Relaxed structures: In2AsSb

One point defect at a time was put into In2AsSb: Sb-on-As antisite; In interstitial. The perfect cell has 36 atoms. Its lattice was held, and the atoms relaxed.

A neutral Sb-on-As antisite in In2AsSb (P3m1), 36-atom cell, relaxed in PBE (VASP):
{"group": "R3m", "cell": {"a": 13.578, "c": 22.345}, "sites": [["As", "3a", 0, 0, 0.3198], ["As", "3a", 0, 0, 0.986], ["As", "18c", 0.0016, 0.3334, 0.9858], ["In", "3a", 0, 0, 0.1062], ["In", "3a", 0, 0, 0.4403], ["In", "3a", 0, 0, 0.7792], ["In", "9b", 0.1009, 0.5505, 0.2804], ["In", "9b", 0.1105, 0.5552, 0.6169], ["In", "9b", 0.1109, 0.2217, 0.2823], ["In", "18c", 0, 0.3343, 0.4391], ["Sb", "3a", 0, 0, 0.6527], ["Sb", "9b", 0.1091, 0.5545, 0.4887], ["Sb", "9b", 0.1093, 0.5547, 0.1523], ["Sb", "9b", 0.1109, 0.5554, 0.8202]]}

A neutral In interstitial in In2AsSb (P3m1), 36-atom cell, relaxed in PBE (VASP):
{"group": "R3m", "cell": {"a": 13.578, "c": 22.345}, "sites": [["As", "9b", 0.1061, 0.2122, 0.2113], ["As", "9b", 0.1105, 0.2211, 0.8718], ["As", "9b", 0.111, 0.5555, 0.2062], ["In", "3a", 0, 0, 0.4438], ["In", "9b", 0.1071, 0.2141, 0.9915], ["In", "9b", 0.1107, 0.2215, 0.3315], ["In", "9b", 0.111, 0.5555, 0.3268], ["In", "9b", 0.2147, 0.4294, 0.1765], ["In", "9b", 0.2218, 0.4436, 0.838], ["In", "9b", 0.2219, 0.4437, 0.5032], ["Sb", "9b", 0.2173, 0.4347, 0.0439], ["Sb", "9b", 0.2207, 0.1104, 0.7077], ["Sb", "9b", 0.2216, 0.4432, 0.709]]}
